Sc2AlSi2 (Immm)

Sc2AlSi2 was modelled from Hf2AlSi2 (Immm) by replacing Hf by Sc.

How was it computed?
Structure relaxed by r2SCAN in a DFT program. Relaxed separately: the hybrid HSE06.

Computing times, on virtual CPUs of a shared AMD EPYC server
Method | k-points | One run
r2SCAN | 11×11×11 | 52 s on 1 CPU
r2SCAN+SOC | 11×11×11 | 1.8 min on 1 CPU
HSE06 | 9×9×9 | 34 s on 6 CPUs
HSEsol | 9×9×9 | 42 s on 4 CPUs
One run is the wall time to compute the 5-atom cell from scratch, at fixed geometry with those k-points, plus any analysis of its bands, orbitals and charges, which differs between methods.

The plasma energy is the unscreened one, from the bands' slopes on the Fermi surface, which was sampled on a fine grid of its own, and not on the k-mesh. It is not the plasmon's energy, which is shifted by transitions between bands. Among metals that have been measured, Drude fits to optical data mostly come within 10% of such values for simple and noble metals. They are up to about 40% lower for transition metals and their compounds, and lower still for strongly correlated ones. The mean over directions is a root mean square. The resistivity is only the part that phonons cause in a perfect, ordered crystal, by the Boltzmann equation with harmonic phonons and no thermal expansion. In tests, half of 74 compounds measured 1.1 to 2 times r2SCAN's value, or 1.2 to 2.1 times PBEsol's, in part from their defects. A quarter measured more, carbides often several times as much, and a few about a third less than was computed. The mean over directions is the inverse of the mean conductivity, and is near a polycrystal's value. HSE06 tends to make a metal's bands too wide and its moments too large, so a GGA is often nearer to measurement.

Where are the atoms?
The crystal is orthorhombic (Immm). Its primitive cell in fractional coordinates:
a, b, c = 5.267, 5.267, 5.267 Å; α, β, γ = 136.19°, 116.83°, 80.04°
Al 0 0.5 0.5
Si 0.2879 0 0.2879
Si 0.7121 0 0.7121
Sc 0.2913 0.2913 0
Sc 0.7087 0.7087 0

What is known of its stability?
At 0 K, r2SCAN finds no imaginary vibration in a supercell of 320 atoms.

What does the calculation predict?
Property | r2SCAN | HSE06
Formation energy (eV/atom) | −0.744 | −0.756
Volume per atom (Å³) | 17.49 | 17.43
Resistivity from phonons at 300 K (mean over directions), in μΩ cm | 19.3 | n/a
Drude plasma energy (mean over directions), in eV | 4.32 | n/a

It has no band gap in r2SCAN, and the states at the Fermi level are mainly Sc d. It has none in HSE06 or HSEsol either.